Relaxed structures: Mn6AgZnN2

A uniaxial stress strained Mn6AgZnN2 along [100]. Positive strain is tensile. The atoms and the rest of the lattice relaxed, so that the only stress is the imposed one.

Mn6AgZnN2 (P4/mmm), +0.8% uniaxial strain along [100], spin-polarized, relaxed in PBEsol (VASP):
{"group": "Pmmm", "cell": {"a": 3.754, "b": 3.795, "c": 7.687}, "sites": [["Ag", "1c", 0, 0, 0.5], ["Mn", "1f", 0.5, 0.5, 0], ["Mn", "1h", 0.5, 0.5, 0.5], ["Mn", "2r", 0, 0.5, 0.2291], ["Mn", "2s", 0.5, 0, 0.2282], ["N", "2t", 0.5, 0.5, 0.2472], ["Zn", "1a", 0, 0, 0]]}

Mn6AgZnN2 (P4/mmm), +1.6% uniaxial strain along [100], spin-polarized, relaxed in PBEsol (VASP):
{"group": "Pmmm", "cell": {"a": 3.744, "b": 3.825, "c": 7.674}, "sites": [["Ag", "1c", 0, 0, 0.5], ["Mn", "1f", 0.5, 0.5, 0], ["Mn", "1h", 0.5, 0.5, 0.5], ["Mn", "2r", 0, 0.5, 0.2294], ["Mn", "2s", 0.5, 0, 0.2279], ["N", "2t", 0.5, 0.5, 0.2473], ["Zn", "1a", 0, 0, 0]]}

Mn6AgZnN2 (P4/mmm), +2.4% uniaxial strain along [100], spin-polarized, relaxed in PBEsol (VASP):
{"group": "Pmmm", "cell": {"a": 3.736, "b": 3.855, "c": 7.661}, "sites": [["Ag", "1c", 0, 0, 0.5], ["Mn", "1f", 0.5, 0.5, 0], ["Mn", "1h", 0.5, 0.5, 0.5], ["Mn", "2r", 0, 0.5, 0.2297], ["Mn", "2s", 0.5, 0, 0.2278], ["N", "2t", 0.5, 0.5, 0.2474], ["Zn", "1a", 0, 0, 0]]}

Mn6AgZnN2 (P4/mmm), +2.4% uniaxial strain along [100], other dimensions held, spin-polarized, relaxed in PBEsol (VASP):
{"group": "Pmmm", "cell": {"a": 3.765, "b": 3.855, "c": 7.701}, "sites": [["Ag", "1c", 0, 0, 0.5], ["Mn", "1f", 0.5, 0.5, 0], ["Mn", "1h", 0.5, 0.5, 0.5], ["Mn", "2r", 0, 0.5, 0.2285], ["Mn", "2s", 0.5, 0, 0.2276], ["N", "2t", 0.5, 0.5, 0.2473], ["Zn", "1a", 0, 0, 0]]}
